Relaxed structures: MgLa2MoO6

In MgLa2MoO6, one La atom in 6 was replaced by Sc or Hf. All runs used one cell of 30 atoms, in which the atoms and the lattice relaxed.

MgLa2MoO6 (R-3), spin-polarized, relaxed in r2SCAN+rVV10:
{"group": "R-3", "cell": {"a": 5.665, "c": 13.413}, "sites": [["La", "6c", 0, 0, 0.2498], ["Mg", "3a", 0, 0, 0], ["Mo", "3b", 0, 0, 0.5], ["O", "18f", 0.0014, 0.4237, 0.2491]]}

Sc substituting for La in MgLa2MoO6 (R-3), 1 in 6, spin-polarized, relaxed in r2SCAN:
30
Lattice="-2.8085 -4.8645 0 -2.8085 4.8645 0 0 0 -13.6098" pbc="T T T"
Mg 0 0 -13.533
O -3.294 -3.128 -12.599
O -1.261 -1.289 -12.599
O -3.871 -0.448 -12.599
La -2.809 1.622 -12.384
Mo -2.809 -1.622 -11.346
O -1.824 -3.08 -10.225
O -4.564 -1.745 -10.225
O -2.038 -0.04 -10.225
Sc 0 0 -9.67
Mg -2.809 1.622 -9.139
La -2.809 -1.622 -7.979
O -4.029 0.404 -8.018
O -1.143 1.173 -8.018
O -3.253 3.287 -8.018
Mo 0 0 -6.775
O -2.369 -3.246 -5.664
O -4.435 -1.19 -5.664
O -1.621 -0.429 -5.664
La -2.809 1.622 -5.635
Mg -2.809 -1.622 -4.528
O -3.216 0.034 -3.398
La 0 0 -3.362
O -1.23 2.063 -3.398
O -3.98 2.768 -3.398
Mo -2.809 1.622 -2.257
O -1.596 0.478 -1.202
O -4.405 1.143 -1.202
O -2.425 3.243 -1.202
La -2.809 -1.622 -1.029

Sc substituting for La in MgLa2MoO6 (R-3), 1 in 6, spin-polarized, relaxed in PBEsol:
30
Lattice="-2.7962 -4.8431 0 -2.7962 4.8431 0 0 0 -13.4887" pbc="T T T"
Mg 0 0 -13.401
O -3.279 -3.107 -12.468
O -1.262 -1.286 -12.468
O -3.848 -0.45 -12.468
La -2.796 1.614 -12.324
Mo -2.796 -1.614 -11.233
O -1.825 -3.053 -10.128
O -4.528 -1.736 -10.128
O -2.036 -0.054 -10.128
Sc 0 0 -9.587
Mg -2.796 1.614 -9.066
La -2.796 -1.614 -7.906
O -4.019 0.401 -7.947
O -1.134 1.162 -7.947
O -3.236 3.28 -7.947
Mo 0 0 -6.723
O -2.363 -3.232 -5.646
O -4.414 -1.18 -5.646
O -1.612 -0.431 -5.646
La -2.796 1.614 -5.544
Mg -2.796 -1.614 -4.494
O -3.214 0.036 -3.394
O -1.22 2.042 -3.394
O -3.954 2.765 -3.394
La 0 0 -3.285
Mo -2.796 1.614 -2.242
O -1.593 0.463 -1.166
O -4.395 1.148 -1.166
O -2.401 3.232 -1.166
La -2.796 -1.614 -1.024

Hf substituting for La in MgLa2MoO6 (R-3), 1 in 6, spin-polarized, relaxed in r2SCAN:
30
Lattice="-2.8139 -4.8738 0 -2.8139 4.8738 0 0 0 -13.7141" pbc="T T T"
La -2.814 1.625 -12.692
O -3.29 -3.364 -12.413
O -1.069 -1.168 -12.413
O -4.082 -0.342 -12.413
Mo -2.814 -1.625 -11.323
Hf 0 0 -10.871
O -1.973 0.03 -10.243
O -4.615 1.694 -10.243
O -1.853 3.15 -10.243
Mg -2.814 1.625 -9.157
La -2.814 -1.625 -8.014
O -3.939 0.44 -7.847
O -1.226 1.243 -7.847
O -3.277 3.191 -7.847
Mo 0 0 -6.894
La -2.814 1.625 -5.777
O -2.405 -3.281 -5.722
O -4.452 -1.15 -5.722
O -1.584 -0.443 -5.722
Mg -2.814 -1.625 -4.611
La 0 0 -3.552
O -3.987 -2.803 -3.415
O -1.207 -2.051 -3.415
O -3.248 -0.019 -3.415
Mo -2.814 1.625 -2.299
La -2.814 -1.625 -1.345
O -1.655 0.429 -1.105
O -4.428 1.219 -1.105
O -2.358 3.225 -1.105
Mg 0 0 -0.081

Hf substituting for La in MgLa2MoO6 (R-3), 1 in 6, spin-polarized, relaxed in PBEsol:
30
Lattice="-2.7988 -4.8477 0 -2.7988 4.8477 0 0 0 -13.6144" pbc="T T T"
La -2.799 1.616 -12.588
O -3.269 -3.342 -12.324
O -1.069 -1.161 -12.324
O -4.058 -0.345 -12.324
Mo -2.799 -1.616 -11.249
Hf 0 0 -10.784
O -1.979 0.026 -10.183
O -4.586 1.701 -10.183
O -1.832 3.121 -10.183
Mg -2.799 1.616 -9.097
La -2.799 -1.616 -7.974
O -3.909 0.434 -7.799
O -1.22 1.246 -7.799
O -3.267 3.168 -7.799
Mo 0 0 -6.844
La -2.799 1.616 -5.771
O -2.386 -3.269 -5.66
O -4.437 -1.147 -5.66
O -1.573 -0.432 -5.66
Mg -2.799 -1.616 -4.576
La 0 0 -3.568
O -3.969 -2.787 -3.366
O -1.2 -2.043 -3.366
O -3.228 -0.017 -3.366
Mo -2.799 1.616 -2.276
La -2.799 -1.616 -1.334
O -1.66 0.436 -1.089
O -4.39 1.219 -1.089
O -2.347 3.193 -1.089
Mg 0 0 -0.083

Hf substituting for La in MgLa2MoO6 (R-3), 1 in 6, spin-polarized, relaxed in r2SCAN+rVV10:
30
Lattice="-2.807 -4.8618 0 -2.807 4.8618 0 0 0 -13.6251" pbc="T T T"
La -2.807 1.621 -12.596
O -3.277 -3.354 -12.338
O -1.071 -1.161 -12.338
O -4.073 -0.347 -12.338
Mo -2.807 -1.621 -11.25
Hf 0 0 -10.792
O -1.974 0.037 -10.18
O -4.595 1.691 -10.18
O -1.852 3.134 -10.18
Mg -2.807 1.621 -9.097
La -2.807 -1.621 -7.95
O -3.931 0.444 -7.804
O -1.225 1.235 -7.804
O -3.264 3.183 -7.804
Mo 0 0 -6.855
O -2.404 -3.268 -5.691
O -4.435 -1.146 -5.691
O -1.582 -0.448 -5.691
La -2.807 1.621 -5.722
Mg -2.807 -1.621 -4.579
La 0 0 -3.509
O -3.977 -2.794 -3.4
O -1.206 -2.048 -3.4
O -3.238 -0.02 -3.4
Mo -2.807 1.621 -2.285
La -2.807 -1.621 -1.315
O -1.646 0.428 -1.098
O -4.42 1.211 -1.098
O -2.355 3.223 -1.098
Mg 0 0 -0.077
